Relaxed structures: CaAs3

In CaAs3, a fraction x of the As atoms was replaced by P. Every composition used one cell of 8 atoms with 6 of these sites, and the atoms and the lattice relaxed.

CaAs3 (C2/m), relaxed in PBEsol (VASP):
{"group": "C2/m", "cell": {"a": 9.083, "b": 7.459, "c": 5.661, "beta": 112.15}, "sites": [["As", "4i", 0.0164, 0, 0.2282], ["As", "8j", 0.1381, 0.276, 0.7931], ["Ca", "4i", 0.164, 0.5, 0.3267]]}

CaAs3 (C2/m), relaxed in optB88-vdW (CP2K):
{"group": "C2/m", "cell": {"a": 9.179, "b": 7.649, "c": 5.865, "beta": 112.26}, "sites": [["As", "4i", 0.0169, 0, 0.2235], ["As", "8j", 0.1392, 0.271, 0.7921], ["Ca", "4i", 0.1628, 0.5, 0.3291]]}

Ca2As5P (Cm), relaxed in PBEsol (VASP):
{"group": "Cm", "cell": {"a": 9.032, "b": 7.414, "c": 5.625, "beta": 112.38}, "sites": [["As", "2a", 0.4855, 0.5, 0.783], ["As", "4b", 0.1366, 0.2785, 0.7949], ["As", "4b", 0.3682, 0.2344, 0.2084], ["Ca", "2a", 0.164, 0.5, 0.3294], ["Ca", "2a", 0.3293, 0, 0.6613], ["P", "2a", 0.0115, 0, 0.2198]]}

Ca2As5P (Cm), relaxed in optB88-vdW (CP2K):
{"group": "Cm", "cell": {"a": 9.117, "b": 7.589, "c": 5.834, "beta": 112.57}, "sites": [["As", "2a", 0.4849, 0.5, 0.7882], ["As", "4b", 0.1378, 0.2737, 0.7944], ["As", "4b", 0.3674, 0.2383, 0.2096], ["Ca", "2a", 0.163, 0.5, 0.3316], ["Ca", "2a", 0.3292, 0, 0.6565], ["P", "2a", 0.0124, 0, 0.2156]]}

CaAsP2 (C2/m), relaxed in PBEsol (VASP):
{"group": "C2/m", "cell": {"a": 8.742, "b": 7.244, "c": 5.543, "beta": 112.45}, "sites": [["As", "4i", 0.0086, 0, 0.2291], ["Ca", "4i", 0.1564, 0.5, 0.3369], ["P", "8j", 0.1474, 0.2682, 0.8073]]}

CaAsP2 (C2/m), relaxed in optB88-vdW (CP2K):
{"group": "C2/m", "cell": {"a": 8.817, "b": 7.414, "c": 5.721, "beta": 112.55}, "sites": [["As", "4i", 0.0082, 0, 0.2248], ["Ca", "4i", 0.155, 0.5, 0.3424], ["P", "8j", 0.1495, 0.2635, 0.8059]]}

Ca2AsP5 (Cm), relaxed in PBEsol (VASP):
{"group": "Cm", "cell": {"a": 8.688, "b": 7.182, "c": 5.49, "beta": 112.67}, "sites": [["As", "2a", 0.0067, 0, 0.2179], ["Ca", "2a", 0.1626, 0.5, 0.3487], ["Ca", "2a", 0.3432, 0, 0.6611], ["P", "2a", 0.4982, 0.5, 0.779], ["P", "4b", 0.1408, 0.2581, 0.8055], ["P", "4b", 0.3538, 0.2287, 0.1911]]}

Ca2AsP5 (Cm), relaxed in optB88-vdW (CP2K):
{"group": "Cm", "cell": {"a": 8.752, "b": 7.336, "c": 5.673, "beta": 112.79}, "sites": [["As", "2a", 0.0064, 0, 0.2133], ["Ca", "2a", 0.1624, 0.5, 0.3559], ["Ca", "2a", 0.3446, 0, 0.6552], ["P", "2a", 0.4985, 0.5, 0.7835], ["P", "4b", 0.1424, 0.2538, 0.8042], ["P", "4b", 0.3517, 0.2333, 0.1918]]}

CaP3 (C2/m), relaxed in optB88-vdW (CP2K):
{"group": "C2/m", "cell": {"a": 8.66, "b": 7.253, "c": 5.639, "beta": 112.94}, "sites": [["Ca", "4i", 0.1629, 0.5, 0.3583], ["P", "4i", 0.0002, 0, 0.2024], ["P", "8j", 0.1411, 0.2568, 0.8073]]}
